Relaxed structures: BiFeO3

Hydrostatic pressure was applied to BiFeO3. The atoms and the lattice relaxed at each pressure.

BiFeO3 (R3m), at 16 GPa, spin-polarized, relaxed in PBEsol (VASP):
{"group": "R3m", "cell": {"a": 5.262, "c": 6.551}, "sites": [["Bi", "3a", 0, 0, 0.4891], ["Fe", "3a", 0, 0, 0.9452], ["O", "9b", 0.0104, 0.5052, 0.4309]]}
